Relaxed structures: Cd2ZnS2Se

In Cd2ZnS2Se, every Cd atom was replaced by Sn or Hg. Each began in the structure of Cd2ZnS2Se, and the atoms and the lattice relaxed within its symmetry.

Hg2ZnS2Se (Imm2), held on the lattice of Cd2ZnS2Se, relaxed in PBEsol (VASP):
{"group": "Imm2", "cell": {"a": 4.069, "b": 12.158, "c": 5.795}, "sites": [["Hg", "4d", 0, 0.3325, 0.9934], ["S", "4d", 0, 0.1582, 0.2333], ["Se", "2b", 0, 0.5, 0.2816], ["Zn", "2a", 0, 0, 0.0149]]}
